Relaxed structures: La2In

In La2In, every In atom was replaced by Hg or Tl. Each began in the structure of La2In, and the atoms and the lattice relaxed within its symmetry.

La2Hg (P63/mmc), unstable to distortion according to a learned potential, relaxed in PBEsol (VASP):
{"group": "P6_3/mmc", "cell": {"a": 5.405, "c": 7.062}, "sites": [["Hg", "2c", "1/3", "2/3", 0.25], ["La", "2a", 0, 0, 0], ["La", "2d", "1/3", "2/3", 0.75]]}

La2Tl (P63/mmc), unstable to distortion according to a learned potential, relaxed in r2SCAN (VASP):
{"group": "P6_3/mmc", "cell": {"a": 5.64, "c": 7.131}, "sites": [["La", "2a", 0, 0, 0], ["La", "2d", "1/3", "2/3", 0.75], ["Tl", "2c", "1/3", "2/3", 0.25]]}

La2Tl (P63/mmc), unstable to distortion according to a learned potential, relaxed in PBEsol (VASP):
{"group": "P6_3/mmc", "cell": {"a": 5.555, "c": 6.958}, "sites": [["La", "2a", 0, 0, 0], ["La", "2d", "1/3", "2/3", 0.75], ["Tl", "2c", "1/3", "2/3", 0.25]]}

La2Hg (P63/mmc), held on the lattice of La2In, relaxed in r2SCAN (VASP):
{"group": "P6_3/mmc", "cell": {"a": 5.637, "c": 7.163}, "sites": [["Hg", "2c", "1/3", "2/3", 0.25], ["La", "2a", 0, 0, 0], ["La", "2d", "1/3", "2/3", 0.75]]}

La2Hg (P63/mmc), held on the lattice of La2In, relaxed in PBEsol (VASP):
{"group": "P6_3/mmc", "cell": {"a": 5.544, "c": 6.976}, "sites": [["Hg", "2c", "1/3", "2/3", 0.25], ["La", "2a", 0, 0, 0], ["La", "2d", "1/3", "2/3", 0.75]]}
